Relaxed structures: Cd3ZnSSe3

In Cd3ZnSSe3, every Zn atom was replaced by Be, Mg or Hg. Each began in the structure of Cd3ZnSSe3, and the atoms and the lattice relaxed within its symmetry.

Cd3ZnSSe3 (P3m1), relaxed in PBEsol (VASP):
{"group": "P3m1", "cell": {"a": 4.162, "c": 13.805}, "sites": [["Cd", "1a", 0, 0, 0.2673], ["Cd", "1a", 0, 0, 0.7418], ["Cd", "1c", "2/3", "1/3", 0.0043], ["S", "1a", 0, 0, 0.45], ["Se", "1a", 0, 0, 0.9316], ["Se", "1c", "2/3", "1/3", 0.1941], ["Se", "1c", "2/3", "1/3", 0.6697], ["Zn", "1c", "2/3", "1/3", 0.4928]]}

Cd3ZnSSe3 (P3m1), relaxed in WC (GPAW):
{"group": "P3m1", "cell": {"a": 4.156, "c": 13.783}, "sites": [["Cd", "1a", 0, 0, 0.2671], ["Cd", "1a", 0, 0, 0.742], ["Cd", "1c", "2/3", "1/3", 0.0043], ["S", "1a", 0, 0, 0.4498], ["Se", "1a", 0, 0, 0.9317], ["Se", "1c", "2/3", "1/3", 0.194], ["Se", "1c", "2/3", "1/3", 0.6699], ["Zn", "1c", "2/3", "1/3", 0.4929]]}

Cd3BeSSe3 (P3m1), unstable to distortion according to a learned potential, relaxed in WC (GPAW):
{"group": "P3m1", "cell": {"a": 4.063, "c": 13.699}, "sites": [["Be", "1c", "2/3", "1/3", 0.497], ["Cd", "1a", 0, 0, 0.2755], ["Cd", "1a", 0, 0, 0.7368], ["Cd", "1c", "2/3", "1/3", 0.0059], ["S", "1a", 0, 0, 0.458], ["Se", "1a", 0, 0, 0.9259], ["Se", "1c", "2/3", "1/3", 0.195], ["Se", "1c", "2/3", "1/3", 0.6577]]}

Cd3BeSSe3 (P3m1), unstable to distortion according to a learned potential, relaxed in r2SCAN (VASP):
{"group": "P3m1", "cell": {"a": 4.1, "c": 13.829}, "sites": [["Be", "1c", "2/3", "1/3", 0.4988], ["Cd", "1a", 0, 0, 0.2753], ["Cd", "1a", 0, 0, 0.7365], ["Cd", "1c", "2/3", "1/3", 0.0057], ["S", "1a", 0, 0, 0.4579], ["Se", "1a", 0, 0, 0.9255], ["Se", "1c", "2/3", "1/3", 0.1947], ["Se", "1c", "2/3", "1/3", 0.6574]]}

Cd3MgSSe3 (P3m1), relaxed in PBEsol (VASP):
{"group": "P3m1", "cell": {"a": 4.237, "c": 13.788}, "sites": [["Cd", "1a", 0, 0, 0.2624], ["Cd", "1a", 0, 0, 0.7442], ["Cd", "1c", "2/3", "1/3", 0.0028], ["Mg", "1c", "2/3", "1/3", 0.4896], ["S", "1a", 0, 0, 0.4459], ["Se", "1a", 0, 0, 0.9357], ["Se", "1c", "2/3", "1/3", 0.1944], ["Se", "1c", "2/3", "1/3", 0.6767]]}

Cd3MgSSe3 (P3m1), relaxed in WC (GPAW):
{"group": "P3m1", "cell": {"a": 4.233, "c": 13.765}, "sites": [["Cd", "1a", 0, 0, 0.262], ["Cd", "1a", 0, 0, 0.7446], ["Cd", "1c", "2/3", "1/3", 0.0027], ["Mg", "1c", "2/3", "1/3", 0.4895], ["S", "1a", 0, 0, 0.4454], ["Se", "1a", 0, 0, 0.936], ["Se", "1c", "2/3", "1/3", 0.1943], ["Se", "1c", "2/3", "1/3", 0.6773]]}

Cd3MgSSe3 (P3m1), relaxed in r2SCAN (VASP):
{"group": "P3m1", "cell": {"a": 4.259, "c": 13.91}, "sites": [["Cd", "1a", 0, 0, 0.2627], ["Cd", "1a", 0, 0, 0.744], ["Cd", "1c", "2/3", "1/3", 0.0029], ["Mg", "1c", "2/3", "1/3", 0.4906], ["S", "1a", 0, 0, 0.4462], ["Se", "1a", 0, 0, 0.9352], ["Se", "1c", "2/3", "1/3", 0.1942], ["Se", "1c", "2/3", "1/3", 0.6759]]}

Cd3HgSSe3 (P3m1), relaxed in PBEsol (VASP):
{"group": "P3m1", "cell": {"a": 4.272, "c": 13.946}, "sites": [["Cd", "1a", 0, 0, 0.2566], ["Cd", "1a", 0, 0, 0.7483], ["Cd", "1c", "2/3", "1/3", 0.0026], ["Hg", "1c", "2/3", "1/3", 0.4927], ["S", "1a", 0, 0, 0.4382], ["Se", "1a", 0, 0, 0.9377], ["Se", "1c", "2/3", "1/3", 0.1918], ["Se", "1c", "2/3", "1/3", 0.6838]]}

Cd3HgSSe3 (P3m1), relaxed in WC (GPAW):
{"group": "P3m1", "cell": {"a": 4.27, "c": 13.926}, "sites": [["Cd", "1a", 0, 0, 0.2559], ["Cd", "1a", 0, 0, 0.7488], ["Cd", "1c", "2/3", "1/3", 0.0025], ["Hg", "1c", "2/3", "1/3", 0.4929], ["S", "1a", 0, 0, 0.4374], ["Se", "1a", 0, 0, 0.938], ["Se", "1c", "2/3", "1/3", 0.1916], ["Se", "1c", "2/3", "1/3", 0.6846]]}

Cd3HgSSe3 (P3m1), relaxed in r2SCAN (VASP):
{"group": "P3m1", "cell": {"a": 4.308, "c": 14.052}, "sites": [["Cd", "1a", 0, 0, 0.2562], ["Cd", "1a", 0, 0, 0.7483], ["Cd", "1c", "2/3", "1/3", 0.0024], ["Hg", "1c", "2/3", "1/3", 0.4931], ["S", "1a", 0, 0, 0.438], ["Se", "1a", 0, 0, 0.9377], ["Se", "1c", "2/3", "1/3", 0.1917], ["Se", "1c", "2/3", "1/3", 0.6842]]}
